Crystal record: Ba3Mn2MoO9 (P63/mmc)

The starting structure is that of Ba3Cr2MoO9 (P63/mmc), with Cr replaced by Mn.

Method
VASP relaxed the atoms and the lattice in PBE+U, with PBE PAW potentials (O, Mn_pv, Mo_pv, Ba_sv_GW), a 520 eV cutoff, Gaussian smearing of 0.05 eV, U = 3.9 eV on Mn d, U = 4.38 eV on Mo d and 5×5×2 k-points along the computed cell's own vectors. r2SCAN was run once at that geometry, with no U, from the same starting spins. The spins are collinear and spin–orbit coupling is left out, so no moment has an orbital part. An atom's moment is the part within a sphere round it, so the atoms' moments needn't add up to the cell's. In a test, such moments on V to Ni lay typically 0.2 to 0.4 μB from measured ordered moments. In a test, a search of spin orders like the one below ended with antiparallel spins for three in four known antiferromagnets, and with parallel ones for seven in eight ferromagnets.

Computing times, on virtual CPUs of a shared Intel Xeon server
Method | k-points | Work | Runs | Total CPU time
PBE+U (VASP) | 5×5×2 | 1 cell of 30 atoms, relaxed | 5 | 5.9 h
r2SCAN (VASP) | 5×5×2 | 1 cell of 30 atoms, fixed geometry | 1 | 80 min
A total includes any relaxation, mostly from another method's geometry, and further runs for band edges, spin states, other properties or references, whose cells and meshes can differ.

A machine-learned potential finds that the relaxed structure, once disturbed, distorts and gains about 24 meV per atom or more. In a metal, r2SCAN tends to overstate moments. The PBE+U formation energy is against the pure elements, each relaxed by the same method but with no U on Mn or Mo. It includes the fitted corrections of Wang et al. (2021) that the Materials Project uses: −0.687 eV for each O, −1.668 eV for each Mn and −3.202 eV for each Mo. In a test on known compounds, such values lay typically 0.05 eV per atom from measured enthalpies, and over 0.18 in one case of ten. It doesn't show whether the crystal is stable against other compounds.

Structure
The crystal is hexagonal (P63/mmc). Its 30-atom cell in JSON:
{"lattice_angstrom": [[5.7895, 0.0, 0.0], [-2.8948, 5.0139, 0.0], [0.0, 0.0, 14.3693]], "species": ["O", "O", "O", "O", "O", "O", "O", "O", "O", "O", "O", "O", "O", "O", "O", "O", "O", "O", "Mn", "Mn", "Mn", "Mn", "Mo", "Mo", "Ba", "Ba", "Ba", "Ba", "Ba", "Ba"], "fractional": [[0.4894, 0.9789, 0.75], [0.4894, 0.5105, 0.75], [0.0211, 0.5105, 0.75], [0.5105, 0.0211, 0.25], [0.5105, 0.4894, 0.25], [0.9789, 0.4894, 0.25], [0.8415, 0.6831, 0.4229], [0.8415, 0.1585, 0.4229], [0.3169, 0.1585, 0.4229], [0.1585, 0.3169, 0.5771], [0.1585, 0.8415, 0.5771], [0.6831, 0.8415, 0.5771], [0.1585, 0.3169, 0.9229], [0.1585, 0.8415, 0.9229], [0.6831, 0.8415, 0.9229], [0.8415, 0.6831, 0.0771], [0.8415, 0.1585, 0.0771], [0.3169, 0.1585, 0.0771], [0.3333, 0.6667, 0.659], [0.6667, 0.3333, 0.159], [0.6667, 0.3333, 0.341], [0.3333, 0.6667, 0.841], [0.0, 0.0, 0.5], [0.0, 0.0, 0.0], [0.0, 0.0, 0.75], [0.0, 0.0, 0.25], [0.6667, 0.3333, 0.5998], [0.3333, 0.6667, 0.4002], [0.3333, 0.6667, 0.0998], [0.6667, 0.3333, 0.9002]]}

Spin moments in μB, in the same order of atoms:
PBE+U: −0.13 −0.13 −0.13 −0.13 −0.13 −0.13 −0.01 −0.01 −0.01 −0.01 −0.01 −0.01 −0.01 −0.01 −0.01 −0.01 −0.01 −0.01 4.05 4.05 4.05 4.05 0.14 0.14 0.00 0.00 0.00 0.00 0.00 0.00
r2SCAN: −0.03 −0.03 −0.03 −0.03 −0.03 −0.03 0.01 0.01 0.01 0.01 0.01 0.01 0.01 0.01 0.01 0.01 0.01 0.01 3.80 3.80 3.80 3.80 0.13 0.13 0.00 0.00 0.00 0.00 0.00 0.00

Results
Property | Method and value
Net spin moment of the 30-atom cell | PBE+U gives 16.00 μB, r2SCAN gives 16.00 μB
Formation energy | PBE+U gives −2.569 eV/atom
Volume | PBE+U gives 13.90 Å³ per atom

In PBE+U the state given has parallel spins, and no gap or one of under 0.1 eV. Its spins started with sizes of 5 μB on Mn and 1 μB on Mo. The crystal was first relaxed from a start with parallel spins, and two other patterns of signs were then tried at that geometry. The first state is the one given. The nearest other had antiparallel spins that cancel, and lay 61 meV per atom of Mn above it. An order that wasn't tried may lie lower. The relaxation kept the symmetry of the atoms and their starting spins. Any distortions of under 0.02 Å were then averaged out.